Relaxed structures: LaY2RhPd2Sn3

In LaY2RhPd2Sn3, every Sn atom was replaced by Al, Si, Ge or In. Each began in the structure of LaY2RhPd2Sn3, and the atoms and the lattice relaxed within its symmetry.

LaY2RhPd2Sn3 (Amm2), relaxed in r2SCAN (VASP):
{"group": "Amm2", "cell": {"a": 4.018, "b": 13.137, "c": 7.593}, "sites": [["La", "2a", 0, 0, 0.9981], ["Pd", "4e", 0.5, 0.1696, 0.0884], ["Rh", "2a", 0, 0, 0.5847], ["Sn", "2b", 0.5, 0, 0.3402], ["Sn", "4e", 0.5, 0.1287, 0.7112], ["Y", "4d", 0, 0.2021, 0.3873]]}

LaY2RhPd2Sn3 (Amm2), relaxed in PBEsol (GPAW):
{"group": "Amm2", "cell": {"a": 3.972, "b": 13.01, "c": 7.516}, "sites": [["La", "2a", 0, 0, 0.9989], ["Pd", "4e", 0.5, 0.1693, 0.0885], ["Rh", "2a", 0, 0, 0.5851], ["Sn", "2b", 0.5, 0, 0.3391], ["Sn", "4e", 0.5, 0.1291, 0.7119], ["Y", "4d", 0, 0.2027, 0.3865]]}

LaY2RhPd2Sn3 (Amm2), relaxed in LDA (VASP):
{"group": "Amm2", "cell": {"a": 3.946, "b": 12.894, "c": 7.46}, "sites": [["La", "2a", 0, 0, 0.0001], ["Pd", "4e", 0.5, 0.1689, 0.0881], ["Rh", "2a", 0, 0, 0.5854], ["Sn", "2b", 0.5, 0, 0.3398], ["Sn", "4e", 0.5, 0.1289, 0.7117], ["Y", "4d", 0, 0.2034, 0.3859]]}

LaY2RhPd2Sn3 (Amm2), relaxed in LAK (VASP):
{"group": "Amm2", "cell": {"a": 4.013, "b": 13.511, "c": 7.787}, "sites": [["La", "2a", 0, 0, 0.0052], ["Pd", "4e", 0.5, 0.1703, 0.9107], ["Rh", "2a", 0, 0, 0.415], ["Sn", "2b", 0.5, 0, 0.6606], ["Sn", "4e", 0.5, 0.1299, 0.2891], ["Y", "4d", 0, 0.2005, 0.6113]]}

LaY2RhPd2Sn3 (Amm2), relaxed in mBEEF (VASP):
{"group": "Amm2", "cell": {"a": 4.02, "b": 13.04, "c": 7.54}, "sites": [["La", "2a", 0, 0, 0.9992], ["Pd", "4e", 0.5, 0.169, 0.0879], ["Rh", "2a", 0, 0, 0.5858], ["Sn", "2b", 0.5, 0, 0.3413], ["Sn", "4e", 0.5, 0.1281, 0.711], ["Y", "4d", 0, 0.2026, 0.3864]]}

LaY2RhPd2Al3 (Amm2), relaxed in PBEsol (GPAW):
{"group": "Amm2", "cell": {"a": 3.954, "b": 12.43, "c": 7.283}, "sites": [["Al", "2b", 0.5, 0, 0.3622], ["Al", "4e", 0.5, 0.1214, 0.6997], ["La", "2a", 0, 0, 0.0072], ["Pd", "4e", 0.5, 0.1691, 0.0891], ["Rh", "2a", 0, 0, 0.5907], ["Y", "4d", 0, 0.2057, 0.3797]]}

LaY2RhPd2Al3 (Amm2), relaxed in LDA (VASP):
{"group": "Amm2", "cell": {"a": 3.923, "b": 12.291, "c": 7.217}, "sites": [["Al", "2b", 0.5, 0, 0.3631], ["Al", "4e", 0.5, 0.1217, 0.6995], ["La", "2a", 0, 0, 0.0078], ["Pd", "4e", 0.5, 0.1683, 0.0885], ["Rh", "2a", 0, 0, 0.592], ["Y", "4d", 0, 0.206, 0.379]]}

LaY2RhPd2Al3 (Amm2), relaxed in mBEEF (VASP):
{"group": "Amm2", "cell": {"a": 3.943, "b": 12.503, "c": 7.385}, "sites": [["Al", "2b", 0.5, 0, 0.3648], ["Al", "4e", 0.5, 0.1198, 0.6977], ["La", "2a", 0, 0, 0.0077], ["Pd", "4e", 0.5, 0.169, 0.0892], ["Rh", "2a", 0, 0, 0.5926], ["Y", "4d", 0, 0.2059, 0.3791]]}

LaY2RhPd2Si3 (Amm2), relaxed in PBEsol (GPAW):
{"group": "Amm2", "cell": {"a": 3.917, "b": 12.15, "c": 7.048}, "sites": [["La", "2a", 0, 0, 0.0125], ["Pd", "4e", 0.5, 0.1713, 0.0879], ["Rh", "2a", 0, 0, 0.5846], ["Si", "2b", 0.5, 0, 0.3619], ["Si", "4e", 0.5, 0.1194, 0.6998], ["Y", "4d", 0, 0.2075, 0.3813]]}

LaY2RhPd2Si3 (Amm2), relaxed in LDA (VASP):
{"group": "Amm2", "cell": {"a": 3.889, "b": 12.041, "c": 6.994}, "sites": [["La", "2a", 0, 0, 0.0135], ["Pd", "4e", 0.5, 0.1707, 0.0874], ["Rh", "2a", 0, 0, 0.5852], ["Si", "2b", 0.5, 0, 0.3625], ["Si", "4e", 0.5, 0.1196, 0.6999], ["Y", "4d", 0, 0.208, 0.3806]]}

LaY2RhPd2Si3 (Amm2), relaxed in mBEEF (VASP):
{"group": "Amm2", "cell": {"a": 3.911, "b": 12.238, "c": 7.12}, "sites": [["La", "2a", 0, 0, 0.0119], ["Pd", "4e", 0.5, 0.1707, 0.087], ["Rh", "2a", 0, 0, 0.5864], ["Si", "2b", 0.5, 0, 0.3646], ["Si", "4e", 0.5, 0.1181, 0.6984], ["Y", "4d", 0, 0.2067, 0.3817]]}

LaY2RhPd2Ge3 (Amm2), relaxed in PBEsol (GPAW):
{"group": "Amm2", "cell": {"a": 3.897, "b": 12.453, "c": 7.166}, "sites": [["Ge", "2b", 0.5, 0, 0.6515], ["Ge", "4e", 0.5, 0.1251, 0.2933], ["La", "2a", 0, 0, 0.9958], ["Pd", "4e", 0.5, 0.1705, 0.9118], ["Rh", "2a", 0, 0, 0.4159], ["Y", "4d", 0, 0.2039, 0.6148]]}

LaY2RhPd2Ge3 (Amm2), relaxed in LDA (VASP):
{"group": "Amm2", "cell": {"a": 3.866, "b": 12.346, "c": 7.113}, "sites": [["Ge", "2b", 0.5, 0, 0.6514], ["Ge", "4e", 0.5, 0.1255, 0.2931], ["La", "2a", 0, 0, 0.9952], ["Pd", "4e", 0.5, 0.1699, 0.9122], ["Rh", "2a", 0, 0, 0.4152], ["Y", "4d", 0, 0.2042, 0.6153]]}

LaY2RhPd2Ge3 (Amm2), relaxed in mBEEF (VASP):
{"group": "Amm2", "cell": {"a": 3.883, "b": 12.558, "c": 7.229}, "sites": [["Ge", "2b", 0.5, 0, 0.6503], ["Ge", "4e", 0.5, 0.1251, 0.2961], ["La", "2a", 0, 0, 0.9972], ["Pd", "4e", 0.5, 0.1697, 0.9113], ["Rh", "2a", 0, 0, 0.4137], ["Y", "4d", 0, 0.2031, 0.6136]]}

LaY2RhPd2In3 (Amm2), relaxed in PBEsol (GPAW):
{"group": "Amm2", "cell": {"a": 3.932, "b": 13.077, "c": 7.583}, "sites": [["In", "2b", 0.5, 0, 0.3435], ["In", "4e", 0.5, 0.1304, 0.7103], ["La", "2a", 0, 0, 0.9962], ["Pd", "4e", 0.5, 0.1672, 0.0883], ["Rh", "2a", 0, 0, 0.5927], ["Y", "4d", 0, 0.2012, 0.3837]]}

LaY2RhPd2In3 (Amm2), relaxed in LDA (VASP):
{"group": "Amm2", "cell": {"a": 3.896, "b": 12.954, "c": 7.516}, "sites": [["In", "2b", 0.5, 0, 0.3438], ["In", "4e", 0.5, 0.1308, 0.7101], ["La", "2a", 0, 0, 0.9965], ["Pd", "4e", 0.5, 0.1665, 0.0881], ["Rh", "2a", 0, 0, 0.5937], ["Y", "4d", 0, 0.2013, 0.3833]]}

LaY2RhPd2In3 (Amm2), relaxed in LAK (VASP):
{"group": "Amm2", "cell": {"a": 4.037, "b": 13.497, "c": 7.857}, "sites": [["In", "2b", 0.5, 0, 0.3444], ["In", "4e", 0.5, 0.1285, 0.709], ["La", "2a", 0, 0, 0.9969], ["Pd", "4e", 0.5, 0.1688, 0.0889], ["Rh", "2a", 0, 0, 0.5893], ["Y", "4d", 0, 0.2009, 0.3853]]}

LaY2RhPd2In3 (Amm2), relaxed in mBEEF (VASP):
{"group": "Amm2", "cell": {"a": 3.99, "b": 13.123, "c": 7.652}, "sites": [["In", "2b", 0.5, 0, 0.3457], ["In", "4e", 0.5, 0.1288, 0.709], ["La", "2a", 0, 0, 0.997], ["Pd", "4e", 0.5, 0.1669, 0.0881], ["Rh", "2a", 0, 0, 0.5918], ["Y", "4d", 0, 0.2011, 0.3841]]}

LaY2RhPd2Al3 (Amm2), held on the lattice of LaY2RhPd2Sn3, relaxed in r2SCAN (VASP):
{"group": "Amm2", "cell": {"a": 4.018, "b": 13.138, "c": 7.594}, "sites": [["Al", "2b", 0.5, 0, 0.3705], ["Al", "4e", 0.5, 0.1179, 0.6945], ["La", "2a", 0, 0, 0.0079], ["Pd", "4e", 0.5, 0.1729, 0.0906], ["Rh", "2a", 0, 0, 0.5876], ["Y", "4d", 0, 0.2053, 0.3804]]}

LaY2RhPd2Al3 (Amm2), held on the lattice of LaY2RhPd2Sn3, relaxed in PBEsol (GPAW):
{"group": "Amm2", "cell": {"a": 3.971, "b": 13.013, "c": 7.517}, "sites": [["Al", "2b", 0.5, 0, 0.3658], ["Al", "4e", 0.5, 0.1207, 0.6982], ["La", "2a", 0, 0, 0.0062], ["Pd", "4e", 0.5, 0.1713, 0.0895], ["Rh", "2a", 0, 0, 0.5893], ["Y", "4d", 0, 0.205, 0.3802]]}

LaY2RhPd2Al3 (Amm2), held on the lattice of LaY2RhPd2Sn3, relaxed in LDA (VASP):
{"group": "Amm2", "cell": {"a": 3.944, "b": 12.897, "c": 7.462}, "sites": [["Al", "2b", 0.5, 0, 0.3664], ["Al", "4e", 0.5, 0.1207, 0.6979], ["La", "2a", 0, 0, 0.007], ["Pd", "4e", 0.5, 0.1706, 0.0893], ["Rh", "2a", 0, 0, 0.5901], ["Y", "4d", 0, 0.2053, 0.3795]]}

LaY2RhPd2Al3 (Amm2), held on the lattice of LaY2RhPd2Sn3, relaxed in mBEEF (VASP):
{"group": "Amm2", "cell": {"a": 4.021, "b": 13.038, "c": 7.538}, "sites": [["Al", "2b", 0.5, 0, 0.3691], ["Al", "4e", 0.5, 0.1181, 0.6963], ["La", "2a", 0, 0, 0.0069], ["Pd", "4e", 0.5, 0.1719, 0.0892], ["Rh", "2a", 0, 0, 0.59], ["Y", "4d", 0, 0.2051, 0.38]]}
